Relaxed structures: BiInS3

In BiInS3, a fraction x of the S atoms was replaced by Te. Every composition used one cell of 10 atoms with 6 of these sites, and the atoms and the lattice relaxed.

BiInS3 (Cm), relaxed in rVV10 (our DFT code):
{"group": "Cm", "cell": {"a": 6.889, "b": 3.981, "c": 9.38, "beta": 104.21}, "sites": [["Bi", "2a", 0.4961, 0.5, 0.9885], ["In", "2a", 0.2975, 0.5, 0.3935], ["S", "2a", 0.1079, 0.5, 0.8239], ["S", "2a", 0.1753, 0, 0.526], ["S", "2a", 0.4016, 0, 0.2033]]}

BiInS3 (Cm), relaxed in rev-vdW-DF2 (VASP):
{"group": "Cm", "cell": {"a": 6.802, "b": 3.928, "c": 9.356, "beta": 104.05}, "sites": [["Bi", "2a", 0.4971, 0.5, 0.9912], ["In", "2a", 0.297, 0.5, 0.3912], ["S", "2a", 0.1086, 0.5, 0.826], ["S", "2a", 0.1745, 0, 0.5236], ["S", "2a", 0.4012, 0, 0.2033]]}

BiInS3 (Cm), relaxed in r2SCAN+D3(BJ) (VASP):
{"group": "Cm", "cell": {"a": 6.756, "b": 3.902, "c": 9.432, "beta": 103.83}, "sites": [["Bi", "2a", 0.4976, 0.5, 0.9929], ["In", "2a", 0.2962, 0.5, 0.3889], ["S", "2a", 0.1105, 0.5, 0.8317], ["S", "2a", 0.1726, 0, 0.5179], ["S", "2a", 0.4015, 0, 0.2038]]}

BiInS3 (Cm), relaxed in HSE06+D3(BJ) (our DFT code):
{"group": "Cm", "cell": {"a": 6.694, "b": 3.862, "c": 9.178, "beta": 104.1}, "sites": [["Bi", "2a", 0.4964, 0.5, 0.99], ["In", "2a", 0.2977, 0.5, 0.392], ["S", "2a", 0.1081, 0.5, 0.8256], ["S", "2a", 0.175, 0, 0.5238], ["S", "2a", 0.401, 0, 0.2039]]}

BiInS3 (Cm), relaxed in LDA (CP2K):
{"group": "Cm", "cell": {"a": 6.706, "b": 3.874, "c": 9.052, "beta": 104.32}, "sites": [["Bi", "2a", 0.4959, 0.5, 0.9878], ["In", "2a", 0.2978, 0.5, 0.3939], ["S", "2a", 0.1056, 0.5, 0.8171], ["S", "2a", 0.1768, 0, 0.5304], ["S", "2a", 0.4022, 0, 0.206]]}

BiInTeS2 (Pm), relaxed in r2SCAN+D3(BJ) (VASP):
{"group": "Pm", "cell": {"a": 7.012, "b": 3.975, "c": 9.962, "beta": 101.05}, "sites": [["Bi", "1a", 0.0035, 0, 0.0004], ["Bi", "1b", 0.5004, 0.5, 0.0129], ["In", "1a", 0.1941, 0, 0.626], ["In", "1b", 0.6811, 0.5, 0.5788], ["S", "1a", 0.8437, 0, 0.4818], ["S", "1b", 0.1235, 0.5, 0.8013], ["S", "1b", 0.314, 0.5, 0.4895], ["S", "1b", 0.8783, 0.5, 0.1447], ["Te", "1a", 0.3903, 0, 0.206], ["Te", "1a", 0.6144, 0, 0.7883]]}

BiInTeS2 (Pm), relaxed in SCAN+rVV10 (VASP):
{"group": "Pm", "cell": {"a": 6.989, "b": 3.97, "c": 9.892, "beta": 100.84}, "sites": [["Bi", "1a", 0.0013, 0, 0.0041], ["Bi", "1b", 0.4973, 0.5, 0.0117], ["In", "1a", 0.1977, 0, 0.6286], ["In", "1b", 0.684, 0.5, 0.5746], ["S", "1a", 0.8473, 0, 0.4784], ["S", "1b", 0.1199, 0.5, 0.7996], ["S", "1b", 0.3158, 0.5, 0.4876], ["S", "1b", 0.8756, 0.5, 0.1496], ["Te", "1a", 0.3887, 0, 0.208], ["Te", "1a", 0.6157, 0, 0.7875]]}

BiInTeS2 (Pm), relaxed in HSE06+D3(BJ) (our DFT code):
{"group": "Pm", "cell": {"a": 6.911, "b": 3.93, "c": 9.642, "beta": 101.35}, "sites": [["Bi", "1a", 0.0043, 0, 0.0059], ["Bi", "1b", 0.5007, 0.5, 0.0153], ["In", "1a", 0.1932, 0, 0.6237], ["In", "1b", 0.6825, 0.5, 0.5733], ["S", "1a", 0.8431, 0, 0.4724], ["S", "1b", 0.1197, 0.5, 0.8013], ["S", "1b", 0.3115, 0.5, 0.4828], ["S", "1b", 0.8798, 0.5, 0.154], ["Te", "1a", 0.3936, 0, 0.214], ["Te", "1a", 0.6148, 0, 0.7868]]}

BiInTeS2 (Pm), relaxed in LDA (CP2K):
{"group": "Pm", "cell": {"a": 6.839, "b": 3.994, "c": 9.654, "beta": 102.12}, "sites": [["Bi", "1a", 0.0033, 0, 0.9992], ["Bi", "1b", 0.5007, 0.5, 0.0236], ["In", "1a", 0.1944, 0, 0.6091], ["In", "1b", 0.7152, 0.5, 0.5957], ["S", "1a", 0.8367, 0, 0.4684], ["S", "1b", 0.0885, 0.5, 0.7835], ["S", "1b", 0.3298, 0.5, 0.4823], ["S", "1b", 0.8828, 0.5, 0.1537], ["Te", "1a", 0.394, 0, 0.2223], ["Te", "1a", 0.5977, 0, 0.7918]]}

Bi2In2Te3S3 (Pm), relaxed in rVV10 (our DFT code):
{"group": "Pm", "cell": {"a": 7.331, "b": 4.163, "c": 9.933, "beta": 99.42}, "sites": [["Bi", "1a", 0.998, 0, 0.0065], ["Bi", "1b", 0.492, 0.5, 0.0144], ["In", "1a", 0.21, 0, 0.6358], ["In", "1b", 0.6662, 0.5, 0.5725], ["S", "1b", 0.1405, 0.5, 0.8186], ["S", "1b", 0.3177, 0.5, 0.491], ["S", "1b", 0.8682, 0.5, 0.1464], ["Te", "1a", 0.3744, 0, 0.2077], ["Te", "1a", 0.6213, 0, 0.7903], ["Te", "1a", 0.8547, 0, 0.4465]]}

Bi2In2Te3S3 (Pm), relaxed in rev-vdW-DF2 (VASP):
{"group": "Pm", "cell": {"a": 7.218, "b": 4.109, "c": 9.87, "beta": 99.41}, "sites": [["Bi", "1a", 0, 0, 0.0048], ["Bi", "1b", 0.4927, 0.5, 0.0128], ["In", "1a", 0.2108, 0, 0.6376], ["In", "1b", 0.6665, 0.5, 0.5738], ["S", "1b", 0.1378, 0.5, 0.8173], ["S", "1b", 0.3164, 0.5, 0.4922], ["S", "1b", 0.8684, 0.5, 0.1454], ["Te", "1a", 0.3752, 0, 0.2072], ["Te", "1a", 0.6203, 0, 0.7908], ["Te", "1a", 0.855, 0, 0.4477]]}

Bi2In2Te3S3 (Pm), relaxed in r2SCAN+D3(BJ) (VASP):
{"group": "Pm", "cell": {"a": 7.2, "b": 4.069, "c": 9.998, "beta": 99.13}, "sites": [["Bi", "1a", 0.9972, 0, 0.0019], ["Bi", "1b", 0.4912, 0.5, 0.0097], ["In", "1a", 0.2121, 0, 0.6398], ["In", "1b", 0.6673, 0.5, 0.5783], ["S", "1b", 0.1405, 0.5, 0.8153], ["S", "1b", 0.3203, 0.5, 0.4998], ["S", "1b", 0.8656, 0.5, 0.1379], ["Te", "1a", 0.3715, 0, 0.1986], ["Te", "1a", 0.6204, 0, 0.7914], ["Te", "1a", 0.8571, 0, 0.4568]]}

Bi2In2Te3S3 (Pm), relaxed in SCAN+rVV10 (VASP):
{"group": "Pm", "cell": {"a": 7.198, "b": 4.069, "c": 9.949, "beta": 99.64}, "sites": [["Bi", "1a", 0.9993, 0, 0.0046], ["Bi", "1b", 0.4926, 0.5, 0.0084], ["In", "1a", 0.2126, 0, 0.6406], ["In", "1b", 0.6635, 0.5, 0.5757], ["S", "1b", 0.1393, 0.5, 0.8148], ["S", "1b", 0.3158, 0.5, 0.4971], ["S", "1b", 0.8694, 0.5, 0.1414], ["Te", "1a", 0.3763, 0, 0.2], ["Te", "1a", 0.6202, 0, 0.7909], ["Te", "1a", 0.8542, 0, 0.4561]]}

Bi2In2Te3S3 (Pm), relaxed in HSE06+D3(BJ) (our DFT code):
{"group": "Pm", "cell": {"a": 7.079, "b": 4.02, "c": 9.681, "beta": 99.72}, "sites": [["Bi", "1a", 0.0005, 0, 0.0052], ["Bi", "1b", 0.4939, 0.5, 0.0141], ["In", "1a", 0.2092, 0, 0.6371], ["In", "1b", 0.6664, 0.5, 0.5737], ["S", "1b", 0.1368, 0.5, 0.8149], ["S", "1b", 0.3147, 0.5, 0.4923], ["S", "1b", 0.8708, 0.5, 0.1459], ["Te", "1a", 0.3771, 0, 0.2081], ["Te", "1a", 0.6201, 0, 0.7906], ["Te", "1a", 0.8536, 0, 0.4476]]}

Bi2In2Te3S3 (Pm), relaxed in LDA (CP2K):
{"group": "Pm", "cell": {"a": 7.115, "b": 4.051, "c": 9.622, "beta": 99.22}, "sites": [["Bi", "1a", 0.9976, 0, 0.0054], ["Bi", "1b", 0.4912, 0.5, 0.0149], ["In", "1a", 0.2108, 0, 0.6363], ["In", "1b", 0.67, 0.5, 0.5739], ["S", "1b", 0.1376, 0.5, 0.8143], ["S", "1b", 0.3191, 0.5, 0.4897], ["S", "1b", 0.8677, 0.5, 0.1503], ["Te", "1a", 0.3731, 0, 0.2114], ["Te", "1a", 0.62, 0, 0.7897], ["Te", "1a", 0.856, 0, 0.4438]]}

Bi2In2Te5S (Pm), relaxed in r2SCAN+D3(BJ) (VASP):
{"group": "Pm", "cell": {"a": 7.306, "b": 4.25, "c": 10.463, "beta": 103.98}, "sites": [["Bi", "1a", 0.0045, 0, 0.0004], ["Bi", "1b", 0.5015, 0.5, 0.0125], ["In", "1a", 0.2159, 0, 0.5991], ["In", "1b", 0.6915, 0.5, 0.6101], ["S", "1b", 0.3338, 0.5, 0.4924], ["Te", "1a", 0.3898, 0, 0.1844], ["Te", "1a", 0.5902, 0, 0.7955], ["Te", "1a", 0.82, 0, 0.4631], ["Te", "1b", 0.0961, 0.5, 0.794], ["Te", "1b", 0.8998, 0.5, 0.1782]]}

Bi2In2Te5S (Pm), relaxed in SCAN+rVV10 (VASP):
{"group": "Pm", "cell": {"a": 7.28, "b": 4.264, "c": 10.4, "beta": 105.29}, "sites": [["Bi", "1a", 0.0058, 0, 0.9995], ["Bi", "1b", 0.5064, 0.5, 0.0179], ["In", "1a", 0.2142, 0, 0.5879], ["In", "1b", 0.6967, 0.5, 0.6152], ["S", "1b", 0.3351, 0.5, 0.4859], ["Te", "1a", 0.3939, 0, 0.1893], ["Te", "1a", 0.5792, 0, 0.7957], ["Te", "1a", 0.813, 0, 0.4601], ["Te", "1b", 0.0912, 0.5, 0.7953], ["Te", "1b", 0.9077, 0.5, 0.1828]]}

Bi2In2Te5S (Pm), relaxed in HSE06+D3(BJ) (our DFT code):
{"group": "Pm", "cell": {"a": 7.192, "b": 4.179, "c": 10.076, "beta": 104.21}, "sites": [["Bi", "1a", 0.005, 0, 0.0022], ["Bi", "1b", 0.5038, 0.5, 0.0203], ["In", "1a", 0.2135, 0, 0.5917], ["In", "1b", 0.6912, 0.5, 0.6085], ["S", "1b", 0.3319, 0.5, 0.4817], ["Te", "1a", 0.3902, 0, 0.1961], ["Te", "1a", 0.5885, 0, 0.7958], ["Te", "1a", 0.8156, 0, 0.4538], ["Te", "1b", 0.0978, 0.5, 0.7915], ["Te", "1b", 0.9057, 0.5, 0.1882]]}

Bi2In2Te5S (Pm), relaxed in LDA (CP2K):
{"group": "Pm", "cell": {"a": 7.272, "b": 4.226, "c": 10.016, "beta": 104.26}, "sites": [["Bi", "1a", 0.0059, 0, 0.004], ["Bi", "1b", 0.5022, 0.5, 0.02], ["In", "1a", 0.2146, 0, 0.5931], ["In", "1b", 0.6881, 0.5, 0.6066], ["S", "1b", 0.3301, 0.5, 0.4788], ["Te", "1a", 0.3926, 0, 0.1992], ["Te", "1a", 0.5915, 0, 0.7952], ["Te", "1a", 0.8156, 0, 0.4516], ["Te", "1b", 0.0984, 0.5, 0.7908], ["Te", "1b", 0.9042, 0.5, 0.1903]]}

BiInTe3 (Cm), relaxed in rVV10 (our DFT code):
{"group": "Cm", "cell": {"a": 7.639, "b": 4.451, "c": 10.506, "beta": 105.35}, "sites": [["Bi", "2a", 0.493, 0.5, 0.9898], ["In", "2a", 0.2938, 0.5, 0.3917], ["Te", "2a", 0.1005, 0.5, 0.816], ["Te", "2a", 0.1816, 0, 0.5394], ["Te", "2a", 0.4096, 0, 0.1984]]}

BiInTe3 (Cm), relaxed in rev-vdW-DF2 (VASP):
{"group": "Cm", "cell": {"a": 7.535, "b": 4.365, "c": 10.385, "beta": 104.47}, "sites": [["Bi", "2a", 0.4962, 0.5, 0.9913], ["In", "2a", 0.2955, 0.5, 0.3897], ["Te", "2a", 0.1037, 0.5, 0.8163], ["Te", "2a", 0.1802, 0, 0.5385], ["Te", "2a", 0.4028, 0, 0.1994]]}
